Relaxed structures: HfNbCN

A uniaxial stress strained HfNbCN along [1-100]. Positive strain is tensile. The atoms and the rest of the lattice relaxed, so that the only stress is the imposed one.

HfNbCN (R3m), relaxed in PBE (CP2K):
{"group": "R3m", "cell": {"a": 3.193, "c": 15.747}, "sites": [["C", "3a", 0, 0, 0.7497], ["Hf", "3a", 0, 0, 0.4984], ["N", "3a", 0, 0, 0.249], ["Nb", "3a", 0, 0, 0.0029]]}

HfNbCN (R3m), -3% uniaxial strain along [1-100], relaxed in r2SCAN (VASP):
{"group": "Cm", "cell": {"a": 5.347, "b": 3.203, "c": 5.588, "beta": 109.11}, "sites": [["C", "2a", 0.2491, 0.5, 0.2478], ["Hf", "2a", 0.497, 0, 0.4938], ["N", "2a", 0.2495, 0, 0.7486], ["Nb", "2a", 0.0044, 0, 0.0098]]}

HfNbCN (R3m), -3% uniaxial strain along [1-100], relaxed in LDA (VASP):
{"group": "Cm", "cell": {"a": 5.289, "b": 3.169, "c": 5.521, "beta": 109.23}, "sites": [["C", "2a", 0.2487, 0.5, 0.2464], ["Hf", "2a", 0.4979, 0, 0.4955], ["N", "2a", 0.2502, 0, 0.7509], ["Nb", "2a", 0.0032, 0, 0.0072]]}

HfNbCN (R3m), -3% uniaxial strain along [1-100], relaxed in PBE (CP2K):
{"group": "Cm", "cell": {"a": 5.365, "b": 3.215, "c": 5.604, "beta": 109.11}, "sites": [["C", "2a", 0.2503, 0, 0.7507], ["Hf", "2a", 0.0027, 0.5, 0.5051], ["N", "2a", 0.2511, 0.5, 0.2532], ["Nb", "2a", 0.4959, 0.5, 0.991]]}

HfNbCN (R3m), -1.5% uniaxial strain along [1-100], relaxed in r2SCAN (VASP):
{"group": "Cm", "cell": {"a": 5.429, "b": 3.193, "c": 5.566, "beta": 109.21}, "sites": [["C", "2a", 0.2508, 0, 0.7523], ["Hf", "2a", 0.0025, 0.5, 0.506], ["N", "2a", 0.2505, 0.5, 0.2513], ["Nb", "2a", 0.4962, 0.5, 0.9903]]}

HfNbCN (R3m), -1.5% uniaxial strain along [1-100], relaxed in LDA (VASP):
{"group": "Cm", "cell": {"a": 5.37, "b": 3.158, "c": 5.496, "beta": 109.3}, "sites": [["C", "2a", 0.2487, 0.5, 0.2463], ["Hf", "2a", 0.4983, 0, 0.4958], ["N", "2a", 0.2503, 0, 0.7509], ["Nb", "2a", 0.0027, 0, 0.007]]}

HfNbCN (R3m), -1.5% uniaxial strain along [1-100], relaxed in PBE (CP2K):
{"group": "Cm", "cell": {"a": 5.448, "b": 3.204, "c": 5.583, "beta": 109.21}, "sites": [["C", "2a", 0.2497, 0.5, 0.2492], ["Hf", "2a", 0.4977, 0, 0.495], ["N", "2a", 0.249, 0, 0.7469], ["Nb", "2a", 0.0036, 0, 0.0089]]}

HfNbCN (R3m), +1.5% uniaxial strain along [1-100], relaxed in r2SCAN (VASP):
{"group": "Cm", "cell": {"a": 5.595, "b": 3.173, "c": 5.53, "beta": 109.55}, "sites": [["C", "2a", 0.2508, 0, 0.7526], ["Hf", "2a", 0.0013, 0.5, 0.5058], ["N", "2a", 0.2503, 0.5, 0.2512], ["Nb", "2a", 0.4976, 0.5, 0.9905]]}

HfNbCN (R3m), +1.5% uniaxial strain along [1-100], relaxed in LDA (VASP):
{"group": "Cm", "cell": {"a": 5.534, "b": 3.138, "c": 5.454, "beta": 109.54}, "sites": [["C", "2a", 0.2487, 0.5, 0.2461], ["Hf", "2a", 0.4991, 0, 0.4962], ["N", "2a", 0.2504, 0, 0.751], ["Nb", "2a", 0.0018, 0, 0.0067]]}

HfNbCN (R3m), +1.5% uniaxial strain along [1-100], relaxed in PBE (CP2K):
{"group": "Cm", "cell": {"a": 5.614, "b": 3.184, "c": 5.547, "beta": 109.55}, "sites": [["C", "2a", 0.2496, 0.5, 0.2489], ["Hf", "2a", 0.4991, 0, 0.4953], ["N", "2a", 0.2491, 0, 0.7471], ["Nb", "2a", 0.0022, 0, 0.0087]]}

HfNbCN (R3m), +3% uniaxial strain along [1-100], relaxed in r2SCAN (VASP):
{"group": "Cm", "cell": {"a": 5.677, "b": 3.164, "c": 5.518, "beta": 109.81}, "sites": [["C", "2a", 0.251, 0, 0.7527], ["Hf", "2a", 0.0005, 0.5, 0.5057], ["N", "2a", 0.2501, 0.5, 0.2511], ["Nb", "2a", 0.4984, 0.5, 0.9905]]}

HfNbCN (R3m), +3% uniaxial strain along [1-100], relaxed in LDA (VASP):
{"group": "Cm", "cell": {"a": 5.616, "b": 3.13, "c": 5.436, "beta": 109.74}, "sites": [["C", "2a", 0.2486, 0.5, 0.246], ["Hf", "2a", 0.4996, 0, 0.4965], ["N", "2a", 0.2506, 0, 0.7511], ["Nb", "2a", 0.0012, 0, 0.0065]]}

HfNbCN (R3m), +3% uniaxial strain along [1-100], relaxed in PBE (CP2K):
{"group": "Cm", "cell": {"a": 5.697, "b": 3.175, "c": 5.533, "beta": 109.8}, "sites": [["C", "2a", 0.2496, 0.5, 0.2487], ["Hf", "2a", 0.4997, 0, 0.4954], ["N", "2a", 0.2492, 0, 0.7473], ["Nb", "2a", 0.0015, 0, 0.0086]]}

HfNbCN (R3m), +3% uniaxial strain along [1-100], other dimensions held, relaxed in r2SCAN (VASP):
{"group": "Cm", "cell": {"a": 5.677, "b": 3.182, "c": 5.565, "beta": 109.88}, "sites": [["C", "2a", 0.2509, 0, 0.7526], ["Hf", "2a", 0.0003, 0.5, 0.5061], ["N", "2a", 0.2501, 0.5, 0.2514], ["Nb", "2a", 0.4986, 0.5, 0.9899]]}

HfNbCN (R3m), +3% uniaxial strain along [1-100], other dimensions held, relaxed in LDA (VASP):
{"group": "Cm", "cell": {"a": 5.616, "b": 3.148, "c": 5.492, "beta": 109.93}, "sites": [["C", "2a", 0.2514, 0, 0.7539], ["Hf", "2a", 0.5, 0, 0.5041], ["N", "2a", 0.2494, 0.5, 0.2492], ["Nb", "2a", 0.4992, 0.5, 0.9928]]}

HfNbCN (R3m), +3% uniaxial strain along [1-100], other dimensions held, relaxed in PBE (CP2K):
{"group": "Cm", "cell": {"a": 5.697, "b": 3.193, "c": 5.582, "beta": 109.89}, "sites": [["C", "2a", 0.2496, 0.5, 0.2488], ["Hf", "2a", 0.5, 0, 0.495], ["N", "2a", 0.2492, 0, 0.7469], ["Nb", "2a", 0.0012, 0, 0.0093]]}
